Relaxed structures: Fe3Ga

In Fe3Ga, one Fe atom in 18 was replaced by Cr, Cu or Ru. All runs used one cell of 24 atoms, in which the atoms and the lattice relaxed.

Cr substituting for Fe in Fe3Ga (P63/mmc), 1 in 18, spin-polarized, relaxed in PBEsol (doubtful):
24
Lattice="-2.5461 -4.401 4.1144 5.0888 0 4.1123 -2.5461 4.401 4.1144" pbc="T T T"
Fe -1.229 -0.718 3.102
Fe 1.212 -0.714 3.092
Fe 0.001 1.404 3.091
Fe -1.31 -3.671 5.146
Ga 2.575 -1.463 5.134
Cr -0.001 -1.407 5.142
Fe -1.225 0.708 5.133
Ga -0.001 2.94 5.142
Fe -2.539 3.005 5.141
Ga -2.577 -1.463 5.151
Fe 1.222 0.708 5.151
Fe 3.881 0.703 5.153
Ga 0 -2.959 7.238
Fe 2.543 -2.987 7.198
Fe -3.871 -0.701 7.211
Fe -1.215 -0.714 7.192
Fe 1.226 -0.718 7.182
Ga -2.549 1.442 7.16
Fe -0.004 1.404 7.193
Ga 2.543 1.465 7.198
Fe 1.322 3.7 7.187
Fe 1.205 0.703 9.244
Fe -0.01 -1.396 9.257
Fe -1.239 0.73 9.253

Cr substituting for Fe in Fe3Ga (P63/mmc), 1 in 18, spin-polarized, relaxed in r2SCAN (doubtful):
24
Lattice="-2.5747 -4.5216 4.2261 5.1645 0 4.2354 -2.5747 4.5216 4.2261" pbc="T T T"
Fe -1.262 -0.722 3.158
Fe 1.204 -0.688 3.157
Fe 0.004 1.474 3.199
Fe -1.337 -3.807 5.277
Ga -2.596 -1.517 5.303
Cr 0.006 -1.531 5.286
Ga 2.609 -1.517 5.27
Fe -1.227 0.734 5.254
Fe 1.24 0.734 5.319
Fe 3.956 0.699 5.311
Ga 0.006 3.025 5.286
Fe -2.57 3.068 5.27
Ga -2.571 1.489 7.341
Fe 2.589 -3.068 7.404
Fe -3.908 -0.702 7.404
Fe -1.191 -0.688 7.416
Fe 1.274 -0.722 7.415
Fe 0.008 1.474 7.374
Ga 2.589 1.518 7.404
Fe 1.346 3.819 7.395
Ga 0.009 -3.032 7.458
Fe 0.008 -1.454 9.529
Fe -1.225 0.715 9.523
Fe 1.221 0.699 9.498

Cu substituting for Fe in Fe3Ga (P63/mmc), 1 in 18, spin-polarized, relaxed in PBEsol:
24
Lattice="-2.5443 -4.4195 4.1211 5.0852 0 4.1191 -2.5443 4.4195 4.1211" pbc="T T T"
Fe -1.233 -0.698 3.087
Fe 1.233 -0.693 3.088
Fe 0.002 1.427 3.089
Fe 1.224 0.715 5.148
Fe -2.534 2.994 5.146
Fe -1.343 -3.731 5.155
Ga -2.55 -1.471 5.151
Cu -0.001 -1.494 5.151
Ga 2.547 -1.471 5.15
Fe -1.227 0.715 5.154
Fe 3.862 0.711 5.153
Ga -0.001 2.939 5.151
Fe 2.541 -2.99 7.21
Ga 0.001 -2.94 7.219
Fe -3.866 -0.701 7.21
Fe -1.235 -0.693 7.213
Fe 1.23 -0.698 7.214
Fe -0.005 1.427 7.212
Ga -2.548 1.479 7.203
Ga 2.541 1.48 7.21
Fe 1.319 3.718 7.213
Fe -0.013 -1.426 9.276
Fe -1.204 0.689 9.267
Fe 1.221 0.711 9.267

Cu substituting for Fe in Fe3Ga (P63/mmc), 1 in 18, spin-polarized, relaxed in r2SCAN:
24
Lattice="-2.564 -4.5216 4.2208 5.13 0 4.222 -2.564 4.5216 4.2208" pbc="T T T"
Fe -1.246 -0.704 3.162
Fe 1.235 -0.683 3.165
Fe -0.008 1.494 3.195
Fe -1.357 -3.84 5.279
Cu 0.001 -1.569 5.276
Ga -2.552 -1.522 5.285
Ga 2.553 -1.522 5.268
Fe -1.219 0.703 5.278
Fe 1.221 0.703 5.275
Fe 3.912 0.699 5.281
Fe -2.565 3.037 5.279
Ga 0.001 3.012 5.276
Ga 0.001 -2.995 7.381
Fe 2.566 -3.02 7.387
Fe -3.894 -0.683 7.377
Fe -1.234 -0.683 7.388
Fe 1.247 -0.704 7.391
Ga -2.563 1.526 7.393
Fe 0.01 1.494 7.358
Ga 2.566 1.522 7.387
Fe 1.331 3.838 7.397
Fe 0.003 -1.484 9.495
Fe -1.205 0.682 9.495
Fe 1.22 0.699 9.494

Ru substituting for Fe in Fe3Ga (P63/mmc), 1 in 18, spin-polarized, relaxed in PBEsol:
24
Lattice="-2.5472 -4.4472 4.1289 5.0952 0 4.1293 -2.5472 4.4472 4.1289" pbc="T T T"
Fe -1.232 -0.694 3.074
Fe 1.219 -0.694 3.072
Fe 0.003 1.432 3.099
Fe -1.339 -3.765 5.157
Ga -2.557 -1.487 5.166
Ru 0 -1.48 5.161
Ga 2.558 -1.487 5.157
Fe -1.233 0.742 5.153
Fe 1.234 0.742 5.17
Fe 3.878 0.706 5.166
Fe -2.552 3.024 5.152
Ga 0 2.963 5.161
Fe 2.548 -3.027 7.226
Fe -3.871 -0.708 7.225
Fe 1.233 -0.694 7.249
Fe -0.002 1.432 7.223
Ga -2.552 1.471 7.196
Ga 2.548 1.493 7.226
Fe 1.325 3.739 7.226
Ga 0.006 -2.976 7.255
Fe -1.219 -0.694 7.25
Fe 0.005 -1.424 9.299
Fe -1.208 0.682 9.294
Fe 1.218 0.706 9.286

Ru substituting for Fe in Fe3Ga (P63/mmc), 1 in 18, spin-polarized, relaxed in r2SCAN:
24
Lattice="-2.5757 -4.5288 4.242 5.1418 0 4.236 -2.5757 4.5288 4.242" pbc="T T T"
Fe -1.226 -0.678 3.153
Fe 1.236 -0.688 3.164
Fe -0.003 1.474 3.186
Fe -1.377 -3.861 5.289
Ga -2.572 -1.528 5.302
Ru -0.004 -1.546 5.3
Ga 2.564 -1.528 5.298
Fe -1.241 0.735 5.296
Fe 1.233 0.735 5.304
Fe 3.888 0.714 5.294
Ga -0.004 3.016 5.3
Fe -2.588 3.053 5.304
Fe 2.567 -3.067 7.418
Ga -0.005 -3.013 7.424
Fe -3.923 -0.703 7.407
Fe -1.244 -0.688 7.436
Fe 1.218 -0.678 7.447
Ga -2.579 1.516 7.418
Fe -0.005 1.474 7.414
Ga 2.567 1.533 7.418
Fe 1.339 3.826 7.435
Fe 0.004 -1.476 9.538
Fe 1.246 0.714 9.542
Fe -1.207 0.667 9.553
